Relaxed structures: PbHgSSe

Hydrostatic pressure was applied to PbHgSSe. The atoms and the lattice relaxed at each pressure.

PbHgSSe (R3m), at 1 GPa, relaxed in PBEsol (VASP):
{"group": "R3m", "cell": {"a": 4.096, "c": 19.65}, "sites": [["Hg", "3a", 0, 0, 0.5035], ["Pb", "3a", 0, 0, 0.9965], ["S", "3a", 0, 0, 0.2434], ["Se", "3a", 0, 0, 0.7566]]}

PbHgSSe (R3m), at 2 GPa, relaxed in PBEsol (VASP):
{"group": "R3m", "cell": {"a": 4.079, "c": 19.542}, "sites": [["Hg", "3a", 0, 0, 0.4964], ["Pb", "3a", 0, 0, 0.0035], ["S", "3a", 0, 0, 0.7567], ["Se", "3a", 0, 0, 0.2435]]}

PbHgSSe (R3m), at 4 GPa, relaxed in PBEsol (VASP):
{"group": "R3m", "cell": {"a": 4.049, "c": 19.344}, "sites": [["Hg", "3a", 0, 0, 0.4961], ["Pb", "3a", 0, 0, 0.0035], ["S", "3a", 0, 0, 0.7568], ["Se", "3a", 0, 0, 0.2436]]}
